Al8Te2Se5S (P3m1)

Al8Te2Se5S was derived from In8Te2Se5S (P3m1; itself made from InSe by substitution) by replacing In by Al.

The geometry is from PBE+D3(BJ) (GPAW, 550 eV cutoff) under symmetry constraints. Single-point runs followed with the hybrid HSE06@PBE (GPAW).

Computing times, on virtual CPUs of a shared server
Method | k-points | One run
PBE+D3(BJ) (GPAW) | 8×8×1 | 2.7 min on 4 CPUs
HSE06@PBE (GPAW) | 5×5×1 | 2.5 min on 4 CPUs
One run is the wall time to compute the 16-atom cell from scratch, at fixed geometry with those k-points, plus any analysis of its bands, orbitals and charges, which differs between methods.

The HSE06@PBE k-mesh misses a band edge, which was reached by a step of 0.12 eV along the PBE+D3(BJ) bands. Spin-orbit coupling is left out of the properties listed below, though the crystal holds Te. The formation energy's elemental references include the S8 molecule.

Property | PBE+D3(BJ) | HSE06@PBE
Band gap (eV) | 0.66 | 1.27
Formation energy (eV/atom) | −0.561 | n/a
Volume per atom (Å³) | 25.59 | n/a

In PBE+D3(BJ) the gap is indirect; the valence edge is mainly Te p.

data_Al8Te2Se5S
_symmetry_space_group_name_H-M 'P3m1'
_symmetry_Int_Tables_number 156
_cell_length_a 3.795
_cell_length_b 3.795
_cell_length_c 32.828
_cell_angle_alpha 90
_cell_angle_beta 90
_cell_angle_gamma 120
loop_
_atom_site_label
_atom_site_fract_x
_atom_site_fract_y
_atom_site_fract_z
S1 0.3333 0.6667 0.2008
Se1 0 0 0.2974
Se2 0.3333 0.6667 0.059
Se3 0 0 0.4451
Se4 0 0 0.8016
Se5 0.3333 0.6667 0.5439
Al1 0 0 0.172
Al2 0.3333 0.6667 0.4103
Al3 0.3333 0.6667 0.3323
Al4 0 0 0.094
Al5 0 0 0.6566
Al6 0.3333 0.6667 0.9143
Al7 0.3333 0.6667 0.8365
Al8 0 0 0.5788
Te1 0.3333 0.6667 0.6998
Te2 0 0 0.9575